Relaxed structures: Zr4O

One point defect at a time was put into Zr4O: O vacancy; Zr vacancy (12-fold site); Zr vacancy (14-fold site). The perfect cell has 40 atoms. Its lattice was held, and the atoms relaxed.

A neutral O vacancy in Zr4O (Pm-3m), 40-atom cell, relaxed in r2SCAN (VASP):
{"group": "Pm-3m", "cell": {"a": 9.105}, "sites": [["O", "1b", 0.5, 0.5, 0.5], ["O", "3c", 0, 0.5, 0.5], ["O", "3d", 0, 0, 0.5], ["Zr", "6e", 0, 0, 0.2492], ["Zr", "6f", 0.2496, 0.5, 0.5], ["Zr", "8g", 0.2487, 0.2487, 0.2487], ["Zr", "12h", 0, 0.2502, 0.5]]}

A neutral O vacancy in Zr4O (Pm-3m), 40-atom cell, relaxed in PBEsol (Quantum ESPRESSO):
{"group": "Pm-3m", "cell": {"a": 8.992}, "sites": [["O", "1b", 0.5, 0.5, 0.5], ["O", "3c", 0, 0.5, 0.5], ["O", "3d", 0, 0, 0.5], ["Zr", "6e", 0, 0, 0.2486], ["Zr", "6f", 0.2494, 0.5, 0.5], ["Zr", "8g", 0.2484, 0.2484, 0.2484], ["Zr", "12h", 0, 0.25, 0.5]]}

A neutral Zr vacancy (12-fold site) in Zr4O (Pm-3m), 40-atom cell, relaxed in r2SCAN (VASP):
{"group": "Pm-3m", "cell": {"a": 9.105}, "sites": [["O", "8g", 0.2471, 0.2471, 0.2471], ["Zr", "1b", 0.5, 0.5, 0.5], ["Zr", "3c", 0, 0.5, 0.5], ["Zr", "3d", 0, 0, 0.5], ["Zr", "12i", 0, 0.2527, 0.2527], ["Zr", "12j", 0.2514, 0.2514, 0.5]]}

A neutral Zr vacancy (12-fold site) in Zr4O (Pm-3m), 40-atom cell, relaxed in PBEsol (Quantum ESPRESSO):
{"group": "Pm-3m", "cell": {"a": 8.992}, "sites": [["O", "8g", 0.2482, 0.2482, 0.2482], ["Zr", "1b", 0.5, 0.5, 0.5], ["Zr", "3c", 0, 0.5, 0.5], ["Zr", "3d", 0, 0, 0.5], ["Zr", "12i", 0, 0.2501, 0.2501], ["Zr", "12j", 0.2504, 0.2504, 0.5]]}

A neutral Zr vacancy (14-fold site) in Zr4O (Pm-3m), 40-atom cell, relaxed in r2SCAN (VASP):
{"group": "P4/mmm", "cell": {"a": 9.105, "c": 9.105}, "sites": [["O", "2g", 0, 0, 0.252], ["O", "2h", 0.5, 0.5, 0.2512], ["O", "4i", 0, 0.5, 0.2497], ["Zr", "1b", 0, 0, 0.5], ["Zr", "1c", 0.5, 0.5, 0], ["Zr", "1d", 0.5, 0.5, 0.5], ["Zr", "2e", 0, 0.5, 0.5], ["Zr", "2f", 0, 0.5, 0], ["Zr", "4j", 0.2532, 0.2532, 0], ["Zr", "4k", 0.249, 0.249, 0.5], ["Zr", "8s", 0, 0.2457, 0.2443], ["Zr", "8t", 0.2489, 0.5, 0.2491]]}

A neutral Zr vacancy (14-fold site) in Zr4O (Pm-3m), 40-atom cell, relaxed in PBEsol (Quantum ESPRESSO):
{"group": "P4/mmm", "cell": {"a": 8.992, "c": 8.992}, "sites": [["O", "2g", 0, 0, 0.2496], ["O", "2h", 0.5, 0.5, 0.251], ["O", "4i", 0, 0.5, 0.2498], ["Zr", "1b", 0, 0, 0.5], ["Zr", "1c", 0.5, 0.5, 0], ["Zr", "1d", 0.5, 0.5, 0.5], ["Zr", "2e", 0, 0.5, 0.5], ["Zr", "2f", 0, 0.5, 0], ["Zr", "4j", 0.2536, 0.2536, 0], ["Zr", "4k", 0.2487, 0.2487, 0.5], ["Zr", "8s", 0, 0.2455, 0.2426], ["Zr", "8t", 0.2489, 0.5, 0.2495]]}
